Crystal record: Ti2Ta (P6/mmm)

The starting structure is a calculated one from the Alexandria database (agm002190676).

How was it computed?
We optimised the atoms and lattice with plane-wave r2SCAN in our DFT code, keeping the symmetry. We then ran the hybrid HSE06 (our DFT code) on the result. For comparison we relaxed it with PBEsol (our DFT code) and the machine-learned potential PET-MAD-S 1.6.

Computing times, on virtual CPUs of a shared AMD EPYC server
Method | k-points | One run
r2SCAN (our DFT code) | 10×10×14 | 27 s on 1 CPU
r2SCAN (VASP) | 10×10×14 | not given
PBEsol (our DFT code) | 10×10×14 | 16 s on 1 CPU
MGGAC (VASP) | 10×10×14 | not given
r2SCAN+SOC (our DFT code) | 10×10×14 | 52 s on 1 CPU
HSE06 (our DFT code) | 10×10×13 | 55 s on 6 CPUs
HSEsol (our DFT code) | 10×10×13 | 47 s on 6 CPUs
PET-MAD-S 1.6 | n/a | under 1 s on 1 CPU
PBEsol+DMFT (w2dynamics) | 12×8×8 | not given
One run is the wall time to compute the 3-atom cell from scratch, at fixed geometry with those k-points, plus any analysis of its bands, orbitals and charges, which differs between methods. DMFT's k-points and times are for primitive cells, which can have fewer atoms, and one run covers its bands and all the iterations of its loop.

HSE06 tends to make a metal's bands too wide and its moments too large, so a GGA is often nearer to measurement. The density of states is a broadened average over interpolated bands, and can be 20% or more from the value at the Fermi level itself.

What does the calculation predict?
Property | Method and value
Formation energy (eV/atom) | r2SCAN gives 0.062, PBEsol gives 0.069, PET-MAD-S 1.6 gives 0.027
Volume per atom (Å³) | r2SCAN gives 17.40, PBEsol gives 16.91, PET-MAD-S 1.6 gives 17.36
Bulk modulus (GPa) | PBEsol gives 149, PET-MAD-S 1.6 gives 123
Density of states at E_F (states/eV per atom) | r2SCAN gives 1.22, HSE06 gives 0.91, PBEsol gives 1.31
Shear modulus (GPa) | PBEsol gives 41, PET-MAD-S 1.6 gives 34
Debye temperature from elasticity (K) | PBEsol gives 279, PET-MAD-S 1.6 gives 254

It has no band gap in r2SCAN, and the states at the Fermi level are mainly Ti d and Ta d. It has none in HSE06 or HSEsol either. Dynamical mean-field theory (PBEsol+DMFT in w2dynamics; U = 3.7 eV and J = 0.57 eV on Ti d) describes the paramagnet at 600 K. Such results depend on U and J. The paramagnet is a Fermi liquid. It has a mass enhancement of 1.2 and no large unscreened d moment.

What is known of its stability?
At 0 K, PBEsol finds no imaginary vibration at the zone centre, though PET-MAD-S 1.6 finds it unstable, with imaginary vibration in a supercell of 48 atoms (down to 40i cm⁻¹). In r2SCAN it is unstable against its elements.

Where are the atoms?
data_Ti2Ta
_symmetry_space_group_name_H-M 'P6/mmm'
_symmetry_Int_Tables_number 191
_cell_length_a 4.655
_cell_length_b 4.655
_cell_length_c 2.781
_cell_angle_alpha 90
_cell_angle_beta 90
_cell_angle_gamma 120
loop_
_atom_site_label
_atom_site_fract_x
_atom_site_fract_y
_atom_site_fract_z
Ti1 0.3333 0.6667 0
Ta1 0 0 0.5